Crystal record: Sc2In2GaN5 (R-3m)

Sc2In2GaN5 was built from Sc2In2AlN5 (R-3m; itself made from ScN by substitution) by replacing Al by Ga.

Structure relaxed by r2SCAN in our DFT code. Also run on that structure: G0W0@r2SCAN (VASP).

Computing times, on virtual CPUs of a shared AMD EPYC server
Method | k-points | One run
r2SCAN (our DFT code) | 9×9×9 | 58 s on 1 CPU
r2SCAN (VASP) | 9×9×9 | not given
revTPSS (VASP) | 9×9×9 | not given
HLE17 (VASP) | 9×9×9 | not given
MN12-SX (VASP) | 5×5×5 | not given
HSE06 (VASP) | 5×5×5 | not given
G0W0@r2SCAN (VASP) | 4×4×4 | not given
One run is the wall time to compute the 10-atom cell from scratch, at fixed geometry with those k-points, plus any analysis of its bands, orbitals and charges, which differs between methods.

The G0W0@r2SCAN k-mesh misses a band edge, which was reached by a step of 0.43 eV along the r2SCAN bands. For the thermal conductivity, force constants were fitted to randomly displaced supercells, with k-meshes of their own, for the phonons' Boltzmann equation with three-phonon, four-phonon and isotope scattering. The crystal is perfect, ordered and at its 0 K volume, and conduction and scattering by electrons are left out. With r2SCAN or PBEsol, half of about 90 measured crystals came within a fifth and nine in ten within a factor of 2, not counting the softest and most anharmonic, for which no value is given. Heat that tunnels between modes is added, by Wigner's formula. Where vibrations are sensitive to thermal motion, as here, PBEsol has typically come out a sixth too low. A random alloy can conduct several times less than an ordered one, and tens of times less if its masses differ widely. A learned potential lacks long-range dipole forces, and is typically 10 to 25% from DFT.

The crystal is trigonal (R-3m). Its primitive cell in extended XYZ format, in Å:
10
Lattice="1.6038 2.7778 0 -1.6038 2.7778 0 0 -1.8519 12.8662" pbc="T T T"
N 0 0 11.691
N 0 3.704 9.171
N 0 1.852 6.433
N 0 0 3.695
N 0 3.704 1.175
Ga 0 0 0
Sc 0 1.852 10.428
Sc 0 1.852 2.438
In 0 0 7.798
In 0 3.704 5.068

At 0 K, r2SCAN finds no imaginary vibration at the zone centre.

Property | Method and value
Band gap (eV) | r2SCAN gives 2.10, G0W0@r2SCAN gives 2.57
Formation energy (eV/atom) | r2SCAN gives −0.844
Volume per atom (Å³) | r2SCAN gives 11.46
Mean lattice thermal conductivity at 300 K (W/(m K)) | r2SCAN gives 5.86

In r2SCAN the gap is indirect; the valence edge is mainly N p; the conduction edge is mainly Sc d. With a new fit of force constants to other supercells, with denser k-meshes, and a denser mesh of phonons, r2SCAN gives a mean lattice thermal conductivity at 300 K of 6.65 W/(m K).